Relaxed structures: Ca2Zn4AlGe3

One point defect at a time was put into Ca2Zn4AlGe3: Ge-on-Al antisite; Ge vacancy (4-fold site); Al interstitial. The perfect cell has 40 atoms. Its lattice was held, and the atoms relaxed.

A neutral Ge-on-Al antisite in Ca2Zn4AlGe3 (P-4m2), 40-atom cell, relaxed in r2SCAN:
{"group": "I-4m2", "cell": {"a": 8.351, "c": 21.656}, "sites": [["Al", "2d", 0, 0.5, 0.75], ["Al", "4e", 0, 0, 0.252], ["Ca", "8i", 0, 0.2495, 0.3774], ["Ca", "8i", 0, 0.2497, 0.8779], ["Ge", "2c", 0, 0.5, 0.25], ["Ge", "8h", 0.2447, 0.2553, 0.75], ["Ge", "8i", 0, 0.2506, 0.0694], ["Ge", "8i", 0, 0.2507, 0.5676], ["Zn", "2a", 0, 0, 0], ["Zn", "2b", 0, 0, 0.5], ["Zn", "4f", 0, 0.5, 0.0008], ["Zn", "8g", 0.2492, 0.2492, 0], ["Zn", "8i", 0, 0.2458, 0.1822], ["Zn", "8i", 0, 0.2516, 0.6791]]}

A neutral Ge-on-Al antisite in Ca2Zn4AlGe3 (P-4m2), 40-atom cell, relaxed in PBEsol:
{"group": "I-4m2", "cell": {"a": 8.291, "c": 21.568}, "sites": [["Al", "2c", 0, 0.5, 0.25], ["Al", "4e", 0, 0, 0.248], ["Ca", "8i", 0, 0.2494, 0.8777], ["Ca", "8i", 0, 0.2498, 0.3779], ["Ge", "2d", 0, 0.5, 0.75], ["Ge", "8h", 0.2454, 0.2546, 0.25], ["Ge", "8i", 0, 0.2505, 0.5693], ["Ge", "8i", 0, 0.2507, 0.0676], ["Zn", "2a", 0, 0, 0], ["Zn", "2b", 0, 0, 0.5], ["Zn", "4f", 0, 0.5, 0.5008], ["Zn", "8g", 0.2491, 0.2491, 0.5], ["Zn", "8i", 0, 0.2458, 0.6818], ["Zn", "8i", 0, 0.2516, 0.179]]}

A neutral Ge vacancy (4-fold site) in Ca2Zn4AlGe3 (P-4m2), 40-atom cell, relaxed in r2SCAN:
{"group": "I-4m2", "cell": {"a": 8.351, "c": 21.656}, "sites": [["Al", "8g", 0.2416, 0.2416, 0], ["Ca", "8i", 0, 0.2514, 0.3727], ["Ca", "8i", 0, 0.2523, 0.8725], ["Ge", "2b", 0, 0, 0.5], ["Ge", "4f", 0, 0.5, 0.0018], ["Ge", "8i", 0, 0.2495, 0.1817], ["Ge", "8i", 0, 0.2504, 0.6808], ["Zn", "2c", 0, 0.5, 0.25], ["Zn", "2d", 0, 0.5, 0.75], ["Zn", "4e", 0, 0, 0.2507], ["Zn", "8h", 0.2495, 0.2505, 0.75], ["Zn", "8i", 0, 0.242, 0.0691], ["Zn", "8i", 0, 0.2509, 0.5681]]}

A neutral Ge vacancy (4-fold site) in Ca2Zn4AlGe3 (P-4m2), 40-atom cell, relaxed in PBEsol:
{"group": "I-4m2", "cell": {"a": 8.291, "c": 21.568}, "sites": [["Al", "8g", 0.2426, 0.2426, 0], ["Ca", "8i", 0, 0.252, 0.3726], ["Ca", "8i", 0, 0.2533, 0.8717], ["Ge", "2b", 0, 0, 0.5], ["Ge", "4f", 0, 0.5, 0.0028], ["Ge", "8i", 0, 0.2494, 0.1814], ["Ge", "8i", 0, 0.2502, 0.6808], ["Zn", "2c", 0, 0.5, 0.25], ["Zn", "2d", 0, 0.5, 0.75], ["Zn", "4e", 0, 0, 0.2506], ["Zn", "8h", 0.2497, 0.2503, 0.75], ["Zn", "8i", 0, 0.2358, 0.0687], ["Zn", "8i", 0, 0.2514, 0.5684]]}
